Trigonal In4Ga3Sb2As5 from first principles

In4Ga3Sb2As5 was modelled from In4Ga3P2As5 (R3m; itself made from InAs by substitution) by replacing P by Sb.

How was it computed?
We optimised the atoms and lattice with plane-wave r2SCAN, keeping the symmetry. We then ran the hybrid HSE06 on the result.

Computing times, on virtual CPUs of a shared AMD EPYC server
Method | k-points | One run
r2SCAN | 7×7×7 | 2.6 min on 4 CPUs
HSE06 | 4×4×4 | 84 s on 6 CPUs
HSE12+SOC | 4×4×4 | 5.7 min on 16 CPUs
One run is the wall time to compute the 14-atom cell from scratch, at fixed geometry with those k-points, plus any analysis of its bands, orbitals and charges, which differs between methods.

Spin-orbit coupling is left out of the properties listed below, though the crystal holds Sb. For the thermal conductivity, force constants were fitted to randomly displaced supercells, with k-meshes of their own, for the phonons' Boltzmann equation with three-phonon, four-phonon and isotope scattering. The crystal is perfect, ordered and at its 0 K volume, and conduction and scattering by electrons are left out. With r2SCAN or PBEsol, half of about 90 measured crystals came within a fifth and nine in ten within a factor of 2, not counting the softest and most anharmonic, for which no value is given. Where a gap was too narrow for Born charges, long-range dipole forces are left out, which in tests changed a value by up to about 10%. A random alloy can conduct several times less than an ordered one, and tens of times less if its masses differ widely. A learned potential lacks long-range dipole forces, and is typically 10 to 25% from DFT.

Where are the atoms?
The crystal is trigonal (R3m). Its primitive cell in POSCAR format:
In4Ga3Sb2As5
1.0
-2.1419 3.7099 0
2.1419 3.7099 0
-2.1419 -1.2366 -24.4813
Sb Ga As In
2 3 5 4
Direct
0.999 0.0021 0.0031
0.5689 0.8622 0.2933
0.3199 0.3602 0.0403
0.8898 0.2204 0.3306
0.4649 0.0701 0.6052
0.2865 0.427 0.1404
0.8565 0.2871 0.4306
0.1414 0.7172 0.5759
0.4315 0.1371 0.7056
0.7166 0.5668 0.8502
0.6075 0.7851 0.1776
0.1775 0.6451 0.4676
0.7526 0.4948 0.7422
0.0376 0.9249 0.8873

What does the calculation predict?
Band gap (eV): r2SCAN gives 0.00, HSE06 gives 0.15
Formation energy (eV/atom): r2SCAN gives −0.343
Volume per atom (Å³): r2SCAN gives 27.79
Mean lattice thermal conductivity at 300 K (W/(m K)): r2SCAN gives 14.2

It has no band gap in r2SCAN. PBEsol in a DFT program disagrees on the formation energy, giving −0.180 eV/atom. The machine-learned potential PET-OMAD-S disagrees on the formation energy, giving −0.184 eV/atom.

What is known of its stability?
At 0 K, r2SCAN finds no imaginary vibration at the zone centre.